Trigonal Na2InScO4 from first principles

Na2InScO4 was modelled from Cu2InAlO4 (P-3m1; itself made from CuInO2 by substitution) by replacing Al by Sc, then replacing Cu by Na.

The geometry is from PBEsol (VASP, 520 eV cutoff) under symmetry constraints. Single-point runs followed with G0W0@PBE (VASP). Values from the machine-learned potential MACE-MPA-0 follow a separate relaxation.

Computing times, on virtual CPUs of a shared server
Method | k-points | One run
PBEsol (VASP) | 9×9×2 | not given
SCAN (GPAW) | 9×9×2 | 8.8 min on 2 CPUs
G0W0@PBE (VASP) | 4×4×1 | not given
MACE-MPA-0 | n/a | under 1 s on 1 CPU
One run is the wall time to compute the 8-atom cell from scratch, at fixed geometry with those k-points, plus any analysis of its bands, orbitals and charges, which differs between methods.

A machine-learned potential finds that this structure, once disturbed, distorts and gains at least 215 meV per atom. The G0W0@PBE gap is rough, as its k-mesh is coarse.

data_Na2InScO4
_symmetry_space_group_name_H-M 'P-3m1'
_symmetry_Int_Tables_number 164
_cell_length_a 3.258
_cell_length_b 3.258
_cell_length_c 12.755
_cell_angle_alpha 90
_cell_angle_beta 90
_cell_angle_gamma 120
loop_
_atom_site_label
_atom_site_fract_x
_atom_site_fract_y
_atom_site_fract_z
O1 0.6667 0.3333 0.081
O2 0.6667 0.3333 0.4116
Sc1 0 0 0
Na1 0.6667 0.3333 0.2465
In1 0 0 0.5

Sc has 6 O at 2.15 Å; In has 6 O at 2.19 Å.

At 0 K, PBEsol finds it unstable, with imaginary vibration at the zone centre (down to 121i cm⁻¹).

Property | PBEsol | G0W0@PBE | MACE-MPA-0
Band gap (eV) | 1.26 | 2.41 | n/a
Formation energy (eV/atom) | −2.068 | n/a | −2.135
Volume per atom (Å³) | 14.66 | n/a | 15.17
Harmonic-mean electron mass (m_e) | 0.310 | n/a | n/a
Highest TO phonon at Γ (cm⁻¹) | 611 | n/a | 584

In PBEsol the gap is direct; the valence edge is mainly O p; the conduction edge is mainly Na s, O s and In s.